Crystal record: Pb3S2Se (P3m1)

Pb3S2Se was modelled from Cd3S2Se (P3m1; itself made from CdS by substitution) by replacing Cd by Pb.

How was it computed?
PBE: plane-wave DFT (VASP), gave the structure
PET-OMat-S: machine-learned potential, relaxed for itself
LDA: plane-wave DFT (GPAW), relaxed for itself

Computing times, on virtual CPUs of a shared server
Method | k-points | One run
PBE (VASP) | 7×7×2 | not given
LDA (GPAW) | 7×7×2 | 2.2 min on 2 CPUs
PET-OMat-S | n/a | under 1 s on 1 CPU
One run is the wall time to compute the 6-atom cell from scratch, at fixed geometry with those k-points, plus any analysis of its bands, orbitals and charges, which differs between methods.

The cell's proportions changed by 35% as it relaxed. A machine-learned potential finds that this structure, once disturbed, distorts and gains at least 151 meV per atom. Spin-orbit coupling is left out of the properties listed below, though the crystal holds Pb. The formation energy's elemental references include the S8 molecule. In PBE, the conduction edge lies off the points of symmetry and was only roughly located, which at times puts the electron mass 10% or more off. In PBE, the valence edge lies off the points of symmetry and was only roughly located, which at times puts the hole mass 10% or more off.

Where are the atoms?
The crystal is trigonal, P3m1 (No. 156), with a = 4.241 Å, c = 14.087 Å. Its sites are S 1a (0, 0, 0.7528), 1c (2/3, 1/3, 0.4259); Se 1b (1/3, 2/3, 0.0939); Pb 1a (0, 0, 0.9865), 1c (2/3, 1/3, 0.6588), 1b (1/3, 2/3, 0.3321).

What does the calculation predict?
Property | PBE | PET-OMat-S | LDA
Band gap (eV) | 0.98 | n/a | 0.53
Formation energy (eV/atom) | −0.394 | −0.404 | −0.337
Volume per atom (Å³) | 36.57 | 36.76 | 32.34
Harmonic-mean electron mass (m_e) | 0.431 | n/a | 0.362
Harmonic-mean hole mass (m_e) | 0.62 | n/a | n/a
Highest TO phonon at Γ (cm⁻¹) | 225 | 218 | n/a

In PBE the gap is indirect; the valence edge is mainly S p and Se p; the conduction edge is mainly Pb p. mBJ in the program VASP has no result, as it failed a test of convergence.

What is known of its stability?
The polar vibrations of monochalcogenides of Ge, Sn or Pb are sensitive to the pseudopotential, the basis and, with a narrow gap or none, the k-mesh. Under one functional, two programs can differ on them by tens of cm⁻¹, and even on whether the cell is stable, so a difference between methods needn't come from the functional. At 0 K, PBE finds a vibration that is very soft or unstable.